Relaxed structures: WMoRu4Ag2

In WMoRu4Ag2, every Ag atom was replaced by Cu, Rh or Ir. Each began in the structure of WMoRu4Ag2, and the atoms and the lattice relaxed within its symmetry.

WMoRu4Ag2 (Amm2), relaxed in PBEsol:
{"group": "Amm2", "cell": {"a": 4.403, "b": 5.582, "c": 9.441}, "sites": [["Ag", "2a", 0, 0, 0.1674], ["Ag", "2b", 0.5, 0, 0.8317], ["Mo", "2a", 0, 0, 0.6493], ["Ru", "4d", 0, 0.2479, 0.9162], ["Ru", "4e", 0.5, 0.2472, 0.0837], ["W", "2b", 0.5, 0, 0.3519]]}

WMoRu4Cu2 (Amm2), relaxed in PBEsol:
{"group": "Amm2", "cell": {"a": 4.316, "b": 5.473, "c": 9.037}, "sites": [["Cu", "2a", 0, 0, 0.1632], ["Cu", "2b", 0.5, 0, 0.8361], ["Mo", "2a", 0, 0, 0.6608], ["Ru", "4d", 0, 0.2422, 0.9104], ["Ru", "4e", 0.5, 0.2423, 0.0895], ["W", "2b", 0.5, 0, 0.3402]]}

WMoRu4Rh2 (Amm2), relaxed in PBEsol:
{"group": "Amm2", "cell": {"a": 4.325, "b": 5.444, "c": 9.378}, "sites": [["Mo", "2a", 0, 0, 0.6636], ["Rh", "2a", 0, 0, 0.1657], ["Rh", "2b", 0.5, 0, 0.8336], ["Ru", "4d", 0, 0.2495, 0.4194], ["Ru", "4e", 0.5, 0.2484, 0.5812], ["W", "2b", 0.5, 0, 0.3359]]}

WMoRu4Ir2 (Amm2), relaxed in r2SCAN:
{"group": "Amm2", "cell": {"a": 4.351, "b": 5.486, "c": 9.461}, "sites": [["Ir", "2a", 0, 0, 0.1658], ["Ir", "2b", 0.5, 0, 0.8334], ["Mo", "2a", 0, 0, 0.6637], ["Ru", "4d", 0, 0.2495, 0.4189], ["Ru", "4e", 0.5, 0.2481, 0.5818], ["W", "2b", 0.5, 0, 0.3357]]}

WMoRu4Ir2 (Amm2), relaxed in PBEsol:
{"group": "Amm2", "cell": {"a": 4.336, "b": 5.459, "c": 9.422}, "sites": [["Ir", "2a", 0, 0, 0.1656], ["Ir", "2b", 0.5, 0, 0.8335], ["Mo", "2a", 0, 0, 0.6641], ["Ru", "4d", 0, 0.2499, 0.419], ["Ru", "4e", 0.5, 0.2483, 0.5817], ["W", "2b", 0.5, 0, 0.3354]]}

WMoRu4Rh2 (Amm2), held on the lattice of WMoRu4Ag2, relaxed in r2SCAN:
{"group": "Amm2", "cell": {"a": 4.422, "b": 5.601, "c": 9.558}, "sites": [["Mo", "2a", 0, 0, 0.6614], ["Rh", "2a", 0, 0, 0.1654], ["Rh", "2b", 0.5, 0, 0.8341], ["Ru", "4d", 0, 0.2472, 0.4198], ["Ru", "4e", 0.5, 0.2465, 0.5808], ["W", "2b", 0.5, 0, 0.338]]}

WMoRu4Rh2 (Amm2), held on the lattice of WMoRu4Ag2, relaxed in PBEsol:
{"group": "Amm2", "cell": {"a": 4.403, "b": 5.582, "c": 9.441}, "sites": [["Mo", "2a", 0, 0, 0.6627], ["Rh", "2a", 0, 0, 0.1648], ["Rh", "2b", 0.5, 0, 0.8346], ["Ru", "4d", 0, 0.2476, 0.4194], ["Ru", "4e", 0.5, 0.2467, 0.5812], ["W", "2b", 0.5, 0, 0.3368]]}
